Trigonal Hf3Si4C3Ge4 from first principles

This crystal was derived from Sn3Si4C3Ge4 (R3m; itself made from SiGe by substitution) by replacing Sn by Hf.

Structure relaxed by r2SCAN+rVV10 in a DFT program. Relaxed separately: rVV10.

Computing times, on virtual CPUs of a shared Intel Xeon (Granite Rapids) server
Method | k-points | One run
r2SCAN+rVV10 | 11×11×11 | 2.7 min on 12 CPUs
rVV10 | 11×11×11 | 2.6 min on 8 CPUs
r2SCAN | 11×11×11 | 3.6 min on 4 CPUs
One run is the wall time to compute the 14-atom cell from scratch, at fixed geometry with those k-points, plus any analysis of its bands, orbitals and charges, which differs between methods.

A machine-learned potential finds that this structure, once disturbed, distorts and gains at least 141 meV per atom. The density of states is a broadened average over interpolated bands, and can be 20% or more from the value at the Fermi level itself. The formation energy's elemental references include diamond-cubic C.

Method | Formation energy (eV/atom) | Volume per atom (Å³) | Density of states within 0.4 eV of E_F (states/eV per atom)
r2SCAN+rVV10 | 0.181 | 16.74 | 0.38
rVV10 | 0.217 | 17.43 | 0.43

It has no band gap in r2SCAN+rVV10, and the states at the Fermi level are mainly Hf d and Ge p.

In r2SCAN+rVV10 it is unstable against its elements.

The crystal is trigonal (R3m). Its primitive cell in fractional coordinates:
a, b, c = 3.282, 3.282, 25.195 Å; α, β, γ = 90°, 93.73°, 120°
C 0.6492 0.3246 0.9738
C 0.3352 0.1676 0.5028
C 0.9373 0.4687 0.406
Si 0.9968 0.9984 0.9952
Si 0.5984 0.2992 0.8976
Si 0.2846 0.1423 0.4268
Si 0.4282 0.7141 0.1423
Ge 0.2269 0.6134 0.8403
Ge 0.7641 0.882 0.6461
Ge 0.4905 0.7452 0.2357
Ge 0.0604 0.0302 0.0906
Hf 0.156 0.578 0.734
Hf 0.6922 0.8461 0.5384
Hf 0.8803 0.4402 0.3205